Relaxed structures: FeTe2

Films of FeTe2 with (001) faces were cut to different thicknesses. Each has the bulk's composition, and bare surfaces. The in-plane lattice was held at the bulk's, and all atoms relaxed.

The (001) surface of FeTe2 (Pnnm), 9.7 Å film, relaxed in PBE (doubtful):
15
Lattice="5.2592 0 0 0 6.2573 0 0 0 20.7882" pbc="T T F"
Te 3.772 0.962 6.455
Te 1.488 5.295 6.455
Fe 2.63 3.129 6.833
Fe 0 0 8.434
Te 1.169 2.219 8.512
Te 4.091 4.038 8.512
Te 3.825 0.861 10.394
Fe 2.63 3.129 10.394
Te 1.435 5.396 10.394
Te 1.169 2.219 12.277
Te 4.091 4.038 12.277
Fe 0 0 12.354
Fe 2.63 3.129 13.956
Te 3.772 0.962 14.333
Te 1.488 5.295 14.333
